Tetragonal NbRu3Co2Al4 from first principles

The starting structure is that of RuAl (Pm-3m), with 2/5 of the Ru replaced by Co and 1/5 of the Al replaced by Nb in one ordered arrangement.

Method
The DFT code relaxed the cell in PBEsol, with the DFT code's soft PAW datasets, plane waves to 420 eV, Gaussian smearing of 0.1 eV. That geometry also served for the hybrid HSE06. A copy was also relaxed with the machine-learned potential MACE-MPA-0 and r2SCAN.

Computing times, on virtual CPUs of a shared AMD EPYC server
Method | k-points | One run
PBEsol | 10×10×2 | 43 s on 1 CPU
r2SCAN | 10×10×2 | 53 s on 1 CPU
HSE06 | 10×10×2 | 1.8 min on 4 CPUs
HISS | 10×10×2 | 2.1 min on 4 CPUs
MACE-MPA-0 | n/a | under 1 s on 1 CPU
One run is the wall time to compute the 10-atom cell from scratch, at fixed geometry with those k-points, plus any analysis of its bands, orbitals and charges, which differs between methods.

The properties listed below are for a state with no moment on Co. HSE06 tends to make a metal's bands too wide and its moments too large, so a GGA is often nearer to measurement. The density of states is a broadened average over interpolated bands, and can be 20% or more from the value at the Fermi level itself.

Structure
The crystal is tetragonal (P4mm). Its primitive cell in POSCAR format:
NbRu3Co2Al4
1.0
2.9961 0 0
0 -2.9961 0
0 0 -14.5452
Al Co Nb Ru
4 2 1 3
Direct
0 0 0.9908
0 0 0.7935
0 0 0.6033
0 0 0.4072
0.5 0.5 0.6983
0.5 0.5 0.3049
0 0 0.2061
0.5 0.5 0.8933
0.5 0.5 0.5027
0.5 0.5 0.0999

Properties
Property | Method and value
Formation energy (eV/atom) | PBEsol gives −0.546, MACE-MPA-0 gives −0.557, r2SCAN gives −0.559
Volume per atom (Å³) | PBEsol gives 13.06, MACE-MPA-0 gives 13.53, r2SCAN gives 13.18
Bulk modulus (GPa) | PBEsol gives 208, MACE-MPA-0 gives 188, r2SCAN gives 207
Density of states at E_F (states/eV per atom) | PBEsol gives 0.59, HSE06 gives 0.30, r2SCAN gives 0.49
Shear modulus (GPa) | PBEsol gives 103, MACE-MPA-0 gives 99, r2SCAN gives 109
Debye temperature from elasticity (K) | PBEsol gives 510, MACE-MPA-0 gives 501, r2SCAN gives 523

It has no band gap in PBEsol, and the states at the Fermi level are mainly Ru d and Co d. It has none in HSE06 or HISS either.

Stability
At 0 K, PBEsol finds no imaginary vibration at the zone centre.